Relaxed structures: BaRu2O6

Films of BaRu2O6 were cut with (010) or (100) faces. Each has the bulk's composition, and bare surfaces. Indices refer to the conventional cell of the ordered crystal (Pbam). The in-plane lattice was held at the bulk's, and all atoms relaxed.

The (010) surface of BaRu2O6 (Pbam), 10.1 Å film, relaxed in r2SCAN:
18
Lattice="3.764 0 0 0 6.0538 0 0 0 22.1358" pbc="T T F"
O 1.882 3.807 6.515
O 0 5.693 6.951
Ru 1.882 5.48 7.122
O 1.882 1.104 8.167
Ba 0 2.972 8.513
O 1.882 4.858 8.943
O 0 0.503 10.047
Ru 1.882 0.489 10.022
O 1.882 2.337 10.565
O 1.882 5.364 11.571
O 0 3.53 12.089
Ru 1.882 3.516 12.114
O 1.882 1.831 13.193
Ba 0 5.999 13.623
O 1.882 4.131 13.969
Ru 1.882 2.453 15.013
O 0 2.666 15.184
O 1.882 0.78 15.621

The (010) surface of BaRu2O6 (Pbam), 10.1 Å film, relaxed in PBEsol:
18
Lattice="3.7457 0 0 0 5.9998 0 0 0 22.1358" pbc="T T F"
O 1.873 3.726 6.567
O 0 5.635 6.932
Ru 1.873 5.423 7.127
O 1.873 1.099 8.163
Ba 0 2.945 8.503
O 1.873 4.818 8.953
O 0 0.515 10.038
Ru 1.873 0.496 10.017
O 1.873 2.342 10.559
O 1.873 5.342 11.577
O 0 3.515 12.097
Ru 1.873 3.496 12.118
O 1.873 1.818 13.183
Ba 0 5.945 13.633
O 1.873 4.099 13.973
Ru 1.873 2.423 15.009
O 0 2.635 15.204
O 1.873 0.726 15.569
